Hf2Ti2CN3 (R3m)

The starting structure is that of TiN (Fm-3m), with 1/2 of the Ti replaced by Hf and 1/4 of the N replaced by C in one ordered arrangement.

Structure relaxed by PBE in the program Quantum ESPRESSO. Relaxed separately: the machine-learned potential PET-OMat-S.

Computing times, on virtual CPUs of a shared server
Method | k-points | One run
PBE (Quantum ESPRESSO) | 14×14×14 | 1.8 min on 16 CPUs
LAK (VASP) | 14×14×14 | not given
PET-OMat-S | n/a | under 1 s on 1 CPU
One run is the wall time to compute the 8-atom cell from scratch, at fixed geometry with those k-points, plus any analysis of its bands, orbitals and charges, which differs between methods.

The density of states is a broadened average over interpolated bands, and can be 20% or more from the value at the Fermi level itself. The formation energy's elemental references include diamond-cubic C.

Property | PBE | PET-OMat-S
Formation energy (eV/atom) | −1.533 | −1.584
Volume per atom (Å³) | 10.90 | 10.90
Bulk modulus (GPa) | n/a | 249
Density of states at E_F (states/eV per atom) | 0.36 | n/a

It has no band gap in PBE, and the states at the Fermi level are mainly Ti d. Local-orbital LDA in the program SIESTA disagrees on the formation energy, giving −2.085 eV/atom.

At 0 K, PET-OMat-S finds no imaginary vibration in a supercell of 32 atoms.

The crystal is trigonal (R3m). Its primitive cell in POSCAR format:
Hf2Ti2CN3
1.0
1.5717 -2.7222 0
3.1434 0 0
-1.5717 -0.9074 10.1936
C N Ti Hf
1 3 2 2
Direct
0.6228 0.7545 0.1317
0.875 0.2499 0.3749
0.1237 0.7527 0.629
0.3777 0.2445 0.8668
0.2507 0.4986 0.2479
0.7508 0.4985 0.7477
0.9998 0.0004 0.0005
0.4995 0.001 0.5015